Crystal record: AlPSe (P21/m)

AlPSe was derived from AlBiSe (P21/m) by replacing Bi by As, then replacing As by P.

We optimised the atoms and lattice with plane-wave r2SCAN+D3(BJ) in VASP, keeping the symmetry. For comparison we relaxed it with the hybrid HSE06+D3 (VASP), rev-vdW-DF2 (VASP) and the machine-learned potential MACE-MPA-0+D3(BJ).

Computing times, on virtual CPUs of a shared Intel Xeon server
Method | k-points | One run
r2SCAN+D3(BJ) (VASP) | 4×7×4 | not given
r2SCAN+D3(BJ) (GPAW) | 4×7×4 | 2.5 min on 2 CPUs
rev-vdW-DF2 (VASP) | 4×7×4 | not given
M11-L (VASP) | 4×7×4 | not given
MS2 (GPAW) | 4×7×4 | 4.5 min on 2 CPUs
HSE06+D3 (VASP) | 2×4×2 | not given
RS-DDH (VASP) | 3×4×2 | not given
MACE-MPA-0+D3(BJ) | n/a | under 1 s on 1 CPU
One run is the wall time to compute the 6-atom cell from scratch, at fixed geometry with those k-points, plus any analysis of its bands, orbitals and charges, which differs between methods. One run of RS-DDH (VASP) leaves out the run for its permittivity. Semilocal runs correct the energies, forces and stresses of HSE06+D3 (VASP) for a coarse k-mesh, and a single run's time leaves them out.

The formation energy's elemental references include orthorhombic P. HSE06+D3 (VASP): In tests on layered crystals, this functional mostly had a layer's own lattice within 1%, but put the layers 2 to 3% too far apart. The HSE06+D3 k-mesh is coarse, which can put its gap about 0.1 eV off.

The crystal is monoclinic (P21/m). Its primitive cell in extended XYZ format, in Å:
6
Lattice="6.4076 0 -0.1475 0 3.5792 0 -2.2258 0 6.584" pbc="T T T"
Al -0.9 2.684 4.527
Al 5.082 0.895 1.91
Se 3.701 2.684 2.717
Se 0.481 0.895 3.719
P 0.72 2.684 0.185
P 3.462 0.895 6.252

Al has 1 P at 2.32 and 3 Se at 2.40 to 2.46 Å.

At 0 K, rev-vdW-DF2 finds no imaginary vibration at the zone centre.

Property | r2SCAN+D3(BJ) | HSE06+D3 | rev-vdW-DF2 | MACE-MPA-0+D3(BJ)
Band gap (eV) | 0.90 | 1.57 | 0.69 | n/a
Formation energy (eV/atom) | −0.569 | n/a | −0.502 | −0.475
Volume per atom (Å³) | 24.97 | 25.38 | 24.96 | 23.61
Bulk modulus (GPa) | 23 | 19 | 22 | 26
Harmonic-mean electron mass (m_e) | 0.337 | n/a | 0.348 | n/a
Harmonic-mean hole mass (m_e) | 0.88 | n/a | 0.76 | n/a

In r2SCAN+D3(BJ) the gap is indirect; the conduction edge is mainly P p and P s. RPA@r2SCAN in the program VASP has no result, as it didn't converge within the allowed steps.